Relaxed structures: TiMo6Al

In TiMo6Al, one Al atom in 4 was replaced by Si, Zn or Ge. All runs used one cell of 32 atoms, in which the atoms and the lattice relaxed.

TiMo6Al (Pm-3), relaxed in r2SCAN (VASP):
{"group": "Pm-3", "cell": {"a": 4.989}, "sites": [["Al", "1a", 0, 0, 0], ["Mo", "6g", 0, 0.25, 0.5], ["Ti", "1b", 0.5, 0.5, 0.5]]}

TiMo6Al (Pm-3), relaxed in PBEsol (VASP):
{"group": "Pm-3", "cell": {"a": 4.955}, "sites": [["Al", "1a", 0, 0, 0], ["Mo", "6g", 0, 0.2502, 0.5], ["Ti", "1b", 0.5, 0.5, 0.5]]}

Si substituting for Al in TiMo6Al (Pm-3), 1 in 4, relaxed in r2SCAN (VASP):
{"group": "Im-3", "cell": {"a": 9.965}, "sites": [["Al", "6b", 0, 0, 0.5], ["Mo", "24g", 0, 0.1247, 0.2471], ["Mo", "24g", 0, 0.3751, 0.2499], ["Si", "2a", 0, 0, 0], ["Ti", "8c", 0.25, 0.25, 0.25]]}

Si substituting for Al in TiMo6Al (Pm-3), 1 in 4, relaxed in PBEsol (VASP):
{"group": "Im-3", "cell": {"a": 9.897}, "sites": [["Al", "6b", 0, 0, 0.5], ["Mo", "24g", 0, 0.1247, 0.2472], ["Mo", "24g", 0, 0.375, 0.25], ["Si", "2a", 0, 0, 0], ["Ti", "8c", 0.25, 0.25, 0.25]]}

Zn substituting for Al in TiMo6Al (Pm-3), 1 in 4, relaxed in r2SCAN (VASP):
{"group": "Im-3", "cell": {"a": 9.973}, "sites": [["Al", "6b", 0, 0, 0.5], ["Mo", "24g", 0, 0.1249, 0.2499], ["Mo", "24g", 0, 0.3751, 0.2501], ["Ti", "8c", 0.25, 0.25, 0.25], ["Zn", "2a", 0, 0, 0]]}

Zn substituting for Al in TiMo6Al (Pm-3), 1 in 4, relaxed in PBEsol (VASP):
{"group": "Im-3", "cell": {"a": 9.904}, "sites": [["Al", "6b", 0, 0, 0.5], ["Mo", "24g", 0, 0.1249, 0.2498], ["Mo", "24g", 0, 0.375, 0.2501], ["Ti", "8c", 0.25, 0.25, 0.25], ["Zn", "2a", 0, 0, 0]]}

Ge substituting for Al in TiMo6Al (Pm-3), 1 in 4, relaxed in r2SCAN (VASP):
{"group": "Im-3", "cell": {"a": 9.977}, "sites": [["Al", "6b", 0, 0, 0.5], ["Ge", "2a", 0, 0, 0], ["Mo", "24g", 0, 0.1253, 0.2494], ["Mo", "24g", 0, 0.3752, 0.2502], ["Ti", "8c", 0.25, 0.25, 0.25]]}

Ge substituting for Al in TiMo6Al (Pm-3), 1 in 4, relaxed in PBEsol (VASP):
{"group": "Im-3", "cell": {"a": 9.909}, "sites": [["Al", "6b", 0, 0, 0.5], ["Ge", "2a", 0, 0, 0], ["Mo", "24g", 0, 0.1253, 0.2493], ["Mo", "24g", 0, 0.3752, 0.2502], ["Ti", "8c", 0.25, 0.25, 0.25]]}
